Relaxed structures: MoIr3

In MoIr3, one Ir atom in 18 was replaced by Ag or Pt. All runs used one cell of 24 atoms, in which the atoms and the lattice relaxed.

MoIr3 (P63/mmc), relaxed in HISS:
{"group": "P6_3/mmc", "cell": {"a": 5.448, "c": 4.348}, "sites": [["Ir", "6h", 0.166, 0.332, 0.25], ["Mo", "2d", "1/3", "2/3", 0.75]]}

Ag substituting for Ir in MoIr3 (P63/mmc), 1 in 18, relaxed in r2SCAN:
24
Lattice="-5.5181 0 -4.4046 2.7578 4.7692 -4.403 2.7578 -4.7692 -4.403" pbc="T T T"
Ir -0.012 -1.586 -9.9
Ir -1.365 0.81 -9.925
Ir 1.345 0.786 -9.926
Ir -2.76 -3.182 -7.707
Mo 0.006 -3.193 -7.742
Ir -1.4 -0.798 -7.747
Ir 1.388 -0.797 -7.745
Ir 4.142 -0.801 -7.705
Mo -2.76 1.584 -7.707
Ir 0.008 1.568 -7.698
Mo 2.75 1.576 -7.67
Ir -1.386 3.968 -7.707
Ir 1.411 -3.983 -5.486
Mo -2.776 -1.586 -5.498
Ag -0.001 -1.586 -5.504
Mo 2.773 -1.586 -5.511
Ir -4.155 0.81 -5.488
Ir -1.395 0.823 -5.509
Ir 1.393 0.823 -5.5
Mo -0.001 3.192 -5.504
Ir 2.768 3.183 -5.512
Ir -1.39 -0.797 -3.264
Ir 1.398 -0.798 -3.261
Ir -0.01 1.568 -3.311

Ag substituting for Ir in MoIr3 (P63/mmc), 1 in 18, relaxed in PBEsol:
24
Lattice="-5.4936 0 -4.3859 2.7456 4.7495 -4.3844 2.7456 -4.7495 -4.3844" pbc="T T T"
Ir -0.01 -1.581 -9.858
Ir -1.361 0.805 -9.882
Ir 1.342 0.782 -9.882
Ir -2.748 -3.168 -7.674
Mo 0.005 -3.178 -7.706
Ir -1.392 -0.793 -7.712
Ir 1.381 -0.792 -7.709
Ir 4.123 -0.797 -7.672
Mo -2.748 1.578 -7.674
Ir 0.007 1.564 -7.666
Ir -1.379 3.952 -7.675
Mo 2.739 1.571 -7.641
Ir 1.402 -3.968 -5.465
Mo -2.762 -1.579 -5.475
Ag -0.001 -1.582 -5.481
Mo 2.76 -1.579 -5.487
Ir -4.135 0.805 -5.467
Ir -1.387 0.818 -5.485
Ir 1.385 0.818 -5.477
Mo -0.001 3.178 -5.481
Ir 2.754 3.169 -5.488
Ir -1.383 -0.792 -3.253
Ir 1.39 -0.793 -3.25
Ir -0.009 1.564 -3.297

Ag substituting for Ir in MoIr3 (P63/mmc), 1 in 18, relaxed in HSE06:
24
Lattice="-5.491 0 -4.3812 2.7435 4.7428 -4.3787 2.7435 -4.7428 -4.3787" pbc="T T T"
Ir -1.358 0.811 -9.874
Ir 1.331 0.782 -9.872
Ir -0.015 -1.579 -9.842
Ir -2.747 -3.165 -7.665
Mo 0.007 -3.176 -7.7
Ir -1.399 -0.795 -7.711
Ir 1.381 -0.794 -7.707
Ir 4.121 -0.799 -7.662
Mo -2.747 1.574 -7.665
Ir 0.009 1.556 -7.655
Ir -1.381 3.944 -7.665
Mo 2.733 1.567 -7.628
Ir 1.409 -3.96 -5.455
Mo -2.76 -1.576 -5.47
Ag -0.002 -1.576 -5.474
Mo 2.757 -1.576 -5.479
Ir -4.136 0.811 -5.456
Ir -1.397 0.821 -5.477
Ir 1.393 0.821 -5.472
Mo -0.002 3.178 -5.474
Ir 2.755 3.164 -5.486
Ir -0.012 1.556 -3.294
Ir -1.384 -0.794 -3.242
Ir 1.395 -0.795 -3.238

Ag substituting for Ir in MoIr3 (P63/mmc), 1 in 18, relaxed in HISS:
24
Lattice="-5.4706 0 -4.3684 2.7329 4.7201 -4.3654 2.7329 -4.7201 -4.3654" pbc="T T T"
Ir -0.017 -1.568 -9.812
Ir -1.354 0.81 -9.846
Ir 1.322 0.779 -9.842
Mo 0.008 -3.161 -7.677
Ir -1.397 -0.794 -7.689
Ir 1.375 -0.79 -7.686
Ir -2.737 -3.154 -7.642
Ir 4.105 -0.796 -7.639
Ir 0.008 1.543 -7.634
Mo -2.737 1.567 -7.642
Mo 2.721 1.559 -7.605
Ir -1.376 3.924 -7.642
Mo -2.749 -1.569 -5.454
Ag -0.002 -1.565 -5.458
Mo 2.745 -1.569 -5.462
Ir -1.399 0.82 -5.46
Ir 1.395 0.82 -5.456
Mo -0.002 3.164 -5.458
Ir 2.746 3.152 -5.47
Ir 1.407 -3.941 -5.439
Ir -4.121 0.81 -5.439
Ir -0.012 1.543 -3.282
Ir -1.379 -0.79 -3.23
Ir 1.393 -0.794 -3.227

Pt substituting for Ir in MoIr3 (P63/mmc), 1 in 18, relaxed in r2SCAN:
24
Lattice="-5.5107 0 -4.3946 2.7553 4.7644 -4.3946 2.7553 -4.7644 -4.3946" pbc="T T T"
Ir 0.001 -1.585 -9.887
Ir -1.369 0.797 -9.895
Ir 1.361 0.786 -9.896
Ir -2.755 -3.181 -7.691
Mo 0.002 -3.186 -7.709
Ir -1.38 -0.789 -7.71
Ir 1.381 -0.788 -7.708
Ir 4.138 -0.796 -7.689
Mo -2.755 1.587 -7.691
Ir 0.004 1.577 -7.686
Mo 2.753 1.579 -7.673
Ir -1.382 3.968 -7.692
Ir 1.394 -3.978 -5.485
Mo -2.765 -1.583 -5.491
Pt 0 -1.591 -5.493
Mo 2.765 -1.583 -5.496
Ir -4.142 0.797 -5.486
Ir -1.38 0.803 -5.495
Ir 1.38 0.803 -5.491
Mo 0 3.183 -5.493
Ir 2.754 3.179 -5.494
Ir -1.381 -0.788 -3.278
Ir 1.38 -0.789 -3.277
Ir -0.004 1.577 -3.3

Pt substituting for Ir in MoIr3 (P63/mmc), 1 in 18, relaxed in PBEsol:
24
Lattice="-5.4875 0 -4.3767 2.7438 4.7454 -4.3768 2.7438 -4.7454 -4.3768" pbc="T T T"
Ir -1.364 0.794 -9.853
Ir 1.358 0.783 -9.854
Ir 0.001 -1.58 -9.847
Ir -2.744 -3.167 -7.659
Mo 0.002 -3.172 -7.676
Ir -1.374 -0.786 -7.676
Ir 1.375 -0.786 -7.675
Ir 4.12 -0.793 -7.658
Mo -2.744 1.581 -7.659
Ir 0.003 1.573 -7.656
Ir -1.376 3.953 -7.66
Mo 2.742 1.573 -7.643
Ir 1.386 -3.962 -5.464
Mo -2.753 -1.577 -5.468
Pt 0 -1.586 -5.471
Mo 2.753 -1.577 -5.473
Ir -4.124 0.794 -5.465
Ir -1.373 0.8 -5.473
Ir 1.373 0.8 -5.469
Mo 0 3.169 -5.471
Ir 2.743 3.166 -5.472
Ir -1.375 -0.786 -3.267
Ir 1.374 -0.786 -3.265
Ir -0.003 1.573 -3.286

Pt substituting for Ir in MoIr3 (P63/mmc), 1 in 18, relaxed in HSE06:
24
Lattice="-5.4812 0 -4.3701 2.7403 4.7382 -4.3697 2.7403 -4.7382 -4.3697" pbc="T T T"
Ir 0.002 -1.577 -9.829
Ir -1.361 0.795 -9.842
Ir 1.35 0.782 -9.841
Mo 0.002 -3.168 -7.665
Ir -1.375 -0.784 -7.67
Ir 1.375 -0.783 -7.668
Ir -2.741 -3.164 -7.647
Ir 4.115 -0.794 -7.646
Mo -2.741 1.579 -7.647
Ir 0.004 1.566 -7.641
Mo 2.737 1.57 -7.629
Ir -1.375 3.945 -7.649
Ir 1.39 -3.956 -5.453
Mo -2.749 -1.573 -5.46
Pt 0 -1.585 -5.462
Mo 2.749 -1.573 -5.465
Ir -4.12 0.795 -5.453
Ir -1.374 0.799 -5.464
Ir 1.374 0.799 -5.46
Mo 0 3.167 -5.462
Ir 2.737 3.162 -5.465
Ir -1.375 -0.783 -3.257
Ir 1.375 -0.784 -3.254
Ir -0.004 1.566 -3.284

Pt substituting for Ir in MoIr3 (P63/mmc), 1 in 18, relaxed in HISS:
24
Lattice="-5.458 0 -4.3559 2.7284 4.717 -4.3552 2.7284 -4.717 -4.3552" pbc="T T T"
Ir 0.003 -1.568 -9.797
Ir -1.355 0.792 -9.811
Ir 1.341 0.778 -9.81
Ir -2.729 -3.151 -7.622
Mo 0.003 -3.154 -7.64
Ir -1.369 -0.78 -7.647
Ir 1.368 -0.779 -7.644
Ir 4.098 -0.79 -7.62
Mo -2.729 1.572 -7.622
Ir 0.004 1.555 -7.615
Mo 2.725 1.563 -7.604
Ir -1.371 3.927 -7.624
Ir 1.386 -3.939 -5.434
Mo -2.738 -1.566 -5.442
Pt 0 -1.577 -5.444
Mo 2.737 -1.566 -5.447
Ir -4.104 0.792 -5.434
Ir -1.368 0.795 -5.446
Ir 1.367 0.795 -5.442
Ir 2.724 3.149 -5.447
Mo 0 3.155 -5.444
Ir -0.005 1.555 -3.273
Ir -1.369 -0.779 -3.244
Ir 1.368 -0.78 -3.242
